Relaxed structures: Ba2ZrTiO6

In Ba2ZrTiO6, one Ti atom in 4 was replaced by Sc or Ta. All runs used one cell of 40 atoms, in which the atoms and the lattice relaxed.

Sc substituting for Ti in Ba2ZrTiO6 (Fm-3m), 1 in 4, relaxed in PBE (VASP):
{"group": "Pm-3m", "cell": {"a": 8.313}, "sites": [["Ba", "8g", 0.2495, 0.2495, 0.2495], ["O", "6e", 0, 0, 0.253], ["O", "6f", 0.2437, 0.5, 0.5], ["O", "12h", 0, 0.2588, 0.5], ["Sc", "1a", 0, 0, 0], ["Ti", "3c", 0, 0.5, 0.5], ["Zr", "1b", 0.5, 0.5, 0.5], ["Zr", "3d", 0, 0, 0.5]]}

Ta substituting for Ti in Ba2ZrTiO6 (Fm-3m), 1 in 4, relaxed in PBE (VASP):
{"group": "Pm-3m", "cell": {"a": 8.292}, "sites": [["Ba", "8g", 0.2539, 0.2539, 0.2539], ["O", "6e", 0, 0, 0.2426], ["O", "6f", 0.2439, 0.5, 0.5], ["O", "12h", 0, 0.2557, 0.5], ["Ta", "1a", 0, 0, 0], ["Ti", "3c", 0, 0.5, 0.5], ["Zr", "1b", 0.5, 0.5, 0.5], ["Zr", "3d", 0, 0, 0.5]]}
